Relaxed structures: SrAg2Al2

In SrAg2Al2, one Al atom in 12 (4-fold site) was replaced by Ge, Cd or Sn. All runs used one cell of 30 atoms, in which the atoms and the lattice relaxed.

SrAg2Al2 (Cmme), relaxed in r2SCAN:
{"group": "Cmme", "cell": {"a": 6.293, "b": 6.324, "c": 11.044}, "sites": [["Ag", "4a", 0.25, 0, 0], ["Ag", "4g", 0, 0.25, 0.3668], ["Al", "4b", 0.25, 0, 0.5], ["Al", "4g", 0, 0.25, 0.1258], ["Sr", "4g", 0, 0.25, 0.7499]]}

SrAg2Al2 (Cmme), relaxed in PBEsol:
{"group": "Cmme", "cell": {"a": 6.235, "b": 6.267, "c": 10.943}, "sites": [["Ag", "4a", 0.25, 0, 0], ["Ag", "4g", 0, 0.25, 0.3666], ["Al", "4b", 0.25, 0, 0.5], ["Al", "4g", 0, 0.25, 0.127], ["Sr", "4g", 0, 0.25, 0.7498]]}

SrAg2Al2 (Cmme), relaxed in HSE06:
{"group": "Cmme", "cell": {"a": 6.321, "b": 6.352, "c": 11.108}, "sites": [["Ag", "4a", 0.25, 0, 0], ["Ag", "4g", 0, 0.25, 0.3662], ["Al", "4b", 0.25, 0, 0.5], ["Al", "4g", 0, 0.25, 0.1252], ["Sr", "4g", 0, 0.25, 0.7494]]}

Ge substituting for Al (4-fold site) in SrAg2Al2 (Cmme), 1 in 12, relaxed in r2SCAN:
{"group": "C222", "cell": {"a": 6.327, "b": 18.977, "c": 10.978}, "sites": [["Ag", "2a", 0, 0, 0], ["Ag", "2b", 0, 0.5, 0], ["Ag", "4g", 0, 0.166, 0], ["Ag", "4g", 0, 0.3337, 0], ["Ag", "4k", 0.25, 0.25, 0.6347], ["Ag", "8l", 0.2471, 0.4156, 0.3668], ["Al", "2c", 0, 0.5, 0.5], ["Al", "4h", 0, 0.1687, 0.5], ["Al", "4h", 0, 0.3336, 0.5], ["Al", "4k", 0.25, 0.25, 0.8762], ["Al", "8l", 0.2483, 0.4169, 0.1253], ["Ge", "2d", 0, 0, 0.5], ["Sr", "4k", 0.25, 0.25, 0.249], ["Sr", "8l", 0.2461, 0.0824, 0.7468]]}

Ge substituting for Al (4-fold site) in SrAg2Al2 (Cmme), 1 in 12, relaxed in PBEsol:
{"group": "C222", "cell": {"a": 6.263, "b": 18.796, "c": 10.89}, "sites": [["Ag", "2a", 0, 0, 0], ["Ag", "2b", 0, 0.5, 0], ["Ag", "4g", 0, 0.1666, 0], ["Ag", "4g", 0, 0.3332, 0], ["Ag", "4k", 0.25, 0.25, 0.6337], ["Ag", "8l", 0.2478, 0.4161, 0.366], ["Al", "2c", 0, 0.5, 0.5], ["Al", "4h", 0, 0.1676, 0.5], ["Al", "4h", 0, 0.3342, 0.5], ["Al", "4k", 0.25, 0.25, 0.8737], ["Al", "8l", 0.2485, 0.4166, 0.1261], ["Ge", "2d", 0, 0, 0.5], ["Sr", "4k", 0.25, 0.25, 0.2498], ["Sr", "8l", 0.2468, 0.0825, 0.7475]]}

Ge substituting for Al (4-fold site) in SrAg2Al2 (Cmme), 1 in 12, relaxed in HSE06:
{"group": "C222", "cell": {"a": 6.353, "b": 19.071, "c": 11.047}, "sites": [["Ag", "2a", 0, 0, 0], ["Ag", "2b", 0, 0.5, 0], ["Ag", "4g", 0, 0.1665, 0], ["Ag", "4g", 0, 0.3332, 0], ["Ag", "4k", 0.25, 0.25, 0.6343], ["Ag", "8l", 0.247, 0.4162, 0.3651], ["Al", "2c", 0, 0.5, 0.5], ["Al", "4h", 0, 0.1674, 0.5], ["Al", "4h", 0, 0.3347, 0.5], ["Al", "4k", 0.25, 0.25, 0.876], ["Al", "8l", 0.2482, 0.4167, 0.1238], ["Ge", "2d", 0, 0, 0.5], ["Sr", "4k", 0.25, 0.25, 0.2502], ["Sr", "8l", 0.246, 0.0824, 0.7467]]}

Cd substituting for Al (4-fold site) in SrAg2Al2 (Cmme), 1 in 12, relaxed in r2SCAN:
{"group": "C222", "cell": {"a": 6.319, "b": 19.341, "c": 10.908}, "sites": [["Ag", "2a", 0, 0, 0], ["Ag", "2b", 0, 0.5, 0], ["Ag", "4g", 0, 0.1566, 0], ["Ag", "4g", 0, 0.3435, 0], ["Ag", "4k", 0.25, 0.25, 0.6518], ["Ag", "8l", 0.2376, 0.4087, 0.3737], ["Al", "2c", 0, 0.5, 0.5], ["Al", "4h", 0, 0.1755, 0.5], ["Al", "4h", 0, 0.322, 0.5], ["Al", "4k", 0.25, 0.25, 0.8968], ["Al", "8l", 0.2496, 0.4222, 0.1339], ["Cd", "2d", 0, 0, 0.5], ["Sr", "4k", 0.25, 0.25, 0.2365], ["Sr", "8l", 0.249, 0.085, 0.7444]]}

Cd substituting for Al (4-fold site) in SrAg2Al2 (Cmme), 1 in 12, relaxed in PBEsol:
{"group": "C222", "cell": {"a": 6.253, "b": 19.131, "c": 10.841}, "sites": [["Ag", "2a", 0, 0, 0], ["Ag", "2b", 0, 0.5, 0], ["Ag", "4g", 0, 0.1569, 0], ["Ag", "4g", 0, 0.3431, 0], ["Ag", "4k", 0.25, 0.25, 0.6509], ["Ag", "8l", 0.2375, 0.409, 0.3724], ["Al", "2c", 0, 0.5, 0.5], ["Al", "4h", 0, 0.1743, 0.5], ["Al", "4h", 0, 0.3229, 0.5], ["Al", "4k", 0.25, 0.25, 0.8945], ["Al", "8l", 0.2494, 0.422, 0.1346], ["Cd", "2d", 0, 0, 0.5], ["Sr", "4k", 0.25, 0.25, 0.237], ["Sr", "8l", 0.2482, 0.0847, 0.7444]]}

Cd substituting for Al (4-fold site) in SrAg2Al2 (Cmme), 1 in 12, relaxed in HSE06:
{"group": "C222", "cell": {"a": 6.355, "b": 19.517, "c": 10.923}, "sites": [["Ag", "2a", 0, 0, 0], ["Ag", "2b", 0, 0.5, 0], ["Ag", "4g", 0, 0.1547, 0], ["Ag", "4g", 0, 0.3453, 0], ["Ag", "4k", 0.25, 0.25, 0.657], ["Ag", "8l", 0.2363, 0.4074, 0.376], ["Al", "2c", 0, 0.5, 0.5], ["Al", "4h", 0, 0.177, 0.5], ["Al", "4h", 0, 0.3197, 0.5], ["Al", "4k", 0.25, 0.25, 0.9024], ["Al", "8l", 0.2491, 0.4235, 0.1359], ["Cd", "2d", 0, 0, 0.5], ["Sr", "4k", 0.25, 0.25, 0.2354], ["Sr", "8l", 0.2488, 0.0851, 0.743]]}

Sn substituting for Al (4-fold site) in SrAg2Al2 (Cmme), 1 in 12, relaxed in r2SCAN:
{"group": "C222", "cell": {"a": 6.352, "b": 19.046, "c": 11.035}, "sites": [["Ag", "2a", 0, 0, 0], ["Ag", "2b", 0, 0.5, 0], ["Ag", "4g", 0, 0.1683, 0], ["Ag", "4g", 0, 0.3314, 0], ["Ag", "4k", 0.25, 0.25, 0.6325], ["Ag", "8l", 0.2384, 0.4136, 0.3603], ["Al", "2c", 0, 0.5, 0.5], ["Al", "4h", 0, 0.168, 0.5], ["Al", "4h", 0, 0.334, 0.5], ["Al", "4k", 0.25, 0.25, 0.8735], ["Al", "8l", 0.2486, 0.4157, 0.1208], ["Sn", "2d", 0, 0, 0.5], ["Sr", "4k", 0.25, 0.25, 0.2499], ["Sr", "8l", 0.2469, 0.0832, 0.752]]}

Sn substituting for Al (4-fold site) in SrAg2Al2 (Cmme), 1 in 12, relaxed in PBEsol:
{"group": "C222", "cell": {"a": 6.287, "b": 18.865, "c": 10.947}, "sites": [["Ag", "2a", 0, 0, 0], ["Ag", "2b", 0, 0.5, 0], ["Ag", "4g", 0, 0.1682, 0], ["Ag", "4g", 0, 0.3315, 0], ["Ag", "4k", 0.25, 0.25, 0.6329], ["Ag", "8l", 0.2387, 0.4136, 0.3605], ["Al", "2c", 0, 0.5, 0.5], ["Al", "4h", 0, 0.1678, 0.5], ["Al", "4h", 0, 0.3337, 0.5], ["Al", "4k", 0.25, 0.25, 0.8721], ["Al", "8l", 0.2487, 0.4157, 0.1225], ["Sn", "2d", 0, 0, 0.5], ["Sr", "4k", 0.25, 0.25, 0.2498], ["Sr", "8l", 0.2471, 0.0832, 0.752]]}

Sn substituting for Al (4-fold site) in SrAg2Al2 (Cmme), 1 in 12, relaxed in HSE06:
{"group": "C222", "cell": {"a": 6.384, "b": 19.173, "c": 11.082}, "sites": [["Ag", "2a", 0, 0, 0], ["Ag", "2b", 0, 0.5, 0], ["Ag", "4g", 0, 0.1697, 0], ["Ag", "4g", 0, 0.3301, 0], ["Ag", "4k", 0.25, 0.25, 0.63], ["Ag", "8l", 0.2383, 0.4147, 0.3576], ["Al", "2c", 0, 0.5, 0.5], ["Al", "4h", 0, 0.166, 0.5], ["Al", "4h", 0, 0.3364, 0.5], ["Al", "4k", 0.25, 0.25, 0.8716], ["Al", "8l", 0.2484, 0.415, 0.1181], ["Sn", "2d", 0, 0, 0.5], ["Sr", "4k", 0.25, 0.25, 0.2527], ["Sr", "8l", 0.2463, 0.0832, 0.7524]]}
